Crystal record: CaPbGe2O6 (Fm-3m)

CaPbGe2O6 was derived from SrGeO3 (Pm-3m) by making a 1 + 1 superlattice of Sr and Pb (111) planes, then replacing Sr by Ca.

VASP relaxed the cell in r2SCAN, with PBE PAW potentials (O, Ca_sv, Ge_d, Pb_d), a 520 eV cutoff, Gaussian smearing of 0.1 eV. A copy was also relaxed with the hybrid HSE06 (VASP) and PBEsol (Quantum ESPRESSO).

Computing times, on virtual CPUs of a shared Intel Xeon server
Method | k-points | One run
r2SCAN (VASP) | 7×7×7 | not given
PBEsol (Quantum ESPRESSO) | 7×7×7 | 2.5 min on 1 CPU
MN15-L (VASP) | 7×7×7 | not given
MS2 (GPAW) | 7×7×7 | not given
HSE06 (VASP) | 6×6×6 | not given
RPA@r2SCAN (VASP) | n/a | not given
One run is the wall time to compute the 10-atom cell from scratch, at fixed geometry with those k-points, plus any analysis of its bands, orbitals and charges, which differs between methods. HSE06 (VASP) takes its exact exchange from every second k-point along each axis. The RPA's time for a cell covers about twenty starts of its program, on the primitive cell and several k-meshes, which count as one run.

A machine-learned potential finds that this structure, once disturbed, distorts and gains at least 19 meV per atom. Spin-orbit coupling is left out of the properties listed below, though the crystal holds Pb.

Property | r2SCAN | HSE06 | PBEsol
Band gap (eV) | 0.67 | 1.49 | 0.14
Formation energy (eV/atom) | −1.982 | −1.816 | −1.861
Volume per atom (Å³) | 10.94 | 10.86 | 10.92
Bulk modulus (GPa) | 200 | n/a | 186
Shear modulus (GPa) | 129 | n/a | 119
Debye temperature from elasticity (K) | 619 | n/a | 596

In r2SCAN the gap is indirect; the valence edge is mainly O p and Pb s; the conduction edge is mainly Ge s and O s.

At 0 K, PBEsol in the program VASP finds it unstable, with imaginary vibration at the zone centre (down to 178i cm⁻¹). The RPA's numerical error is about 5 meV per atom in a crystal with a clear gap and 15 in one without, or at times three times that, so it doesn't resolve smaller differences. In RPA@r2SCAN (VASP), at the r2SCAN geometry, this crystal's formation energy from the elements is −1.979 eV/atom.

The crystal is cubic (Fm-3m). Its primitive cell in extended XYZ format, in Å:
10
Lattice="-4.3828 2.6839 -1.5496 -4.3828 -2.6839 -1.5496 -4.3828 0 3.0991" pbc="T T T"
O -2.191 -1.342 -0.775
O -4.383 1.342 0.775
O -4.383 0 -1.55
O -2.191 0 1.55
O -2.191 1.342 -0.775
O -4.383 -1.342 0.775
Ge -9.861 0 0
Ge -3.287 0 0
Pb 0 0 0
Ca -6.574 0 0